Computed properties of HfTiNbTe6 (Cm)

This crystal was built from Hf2NbTe6 (C2/m) by replacing 50% of the Hf by Ti in an ordered pattern.

Method
Our DFT code relaxed the cell in r2SCAN+D3(BJ), with our DFT code's soft PAW datasets, plane waves to 500 eV, Gaussian smearing of 0.1 eV. That geometry also served for LDA (VASP). A copy was also relaxed with the hybrid HSE06+D3(BJ) (our DFT code) and rVV10 (our DFT code).

Computing times, on virtual CPUs of a shared AMD EPYC server
Method | k-points | One run
r2SCAN+D3(BJ) (our DFT code) | 8×4×8 | 1.9 min on 2 CPUs
rVV10 (our DFT code) | 8×4×8 | 2.6 min on 1 CPU
LDA (VASP) | 8×4×8 | not given
r2SCAN+rVV10 (our DFT code) | 8×4×8 | 90 s on 2 CPUs
HSE06+D3(BJ) (our DFT code) | 8×4×8 | 1.9 min on 12 CPUs
One run is the wall time to compute the 9-atom cell from scratch, at fixed geometry with those k-points, plus any analysis of its bands, orbitals and charges, which differs between methods.

HSE06+D3(BJ) (our DFT code): In tests on layered crystals, this functional made a layer's own lattice about 1% too small, and put the layers about 3% too close. HSE06+D3(BJ) tends to make a metal's bands too wide and its moments too large, so a GGA is often nearer to measurement. The density of states is a broadened average over interpolated bands, and can be 20% or more from the value at the Fermi level itself.

Structure
The crystal is monoclinic (Cm). Its primitive cell in extended XYZ format, in Å:
9
Lattice="0 3.7932 0 -2.8817 0 7.7188 8.8281 -1.8966 0.1344" pbc="T T T"
Nb 5.916 1.897 7.822
Te 2.735 0 0.618
Te 3.22 1.897 7.141
Te 1.268 0 4.61
Te 4.73 1.897 3.378
Te 8.035 0 2.044
Te -2.149 1.897 5.767
Ti 3.998 0 5.281
Hf 1.98 1.897 2.605

Stability
At 0 K, rVV10 finds no imaginary vibration at the zone centre. Its r2SCAN+D3(BJ) energy of mixing from Hf2NbTe6 and Ti2NbTe6 in the C2/m structure is +4 meV/atom.

Properties
Property | r2SCAN+D3(BJ) | HSE06+D3(BJ) | rVV10 | LDA
Formation energy (eV/atom) | −0.740 | −0.727 | −0.558 | n/a
Volume per atom (Å³) | 28.88 | 26.13 | 29.73 | n/a
Bulk modulus (GPa) | 29 | n/a | 30 | n/a
Density of states within 0.4 eV of E_F (states/eV per atom) | 0.50 | 0.40 | 0.58 | 0.57
Shear modulus (GPa) | 16 | n/a | 14 | n/a

It has no band gap in r2SCAN+D3(BJ), and the states at the Fermi level are mainly Nb d, Ti d and Te p. It has none in HSE06+D3(BJ) either.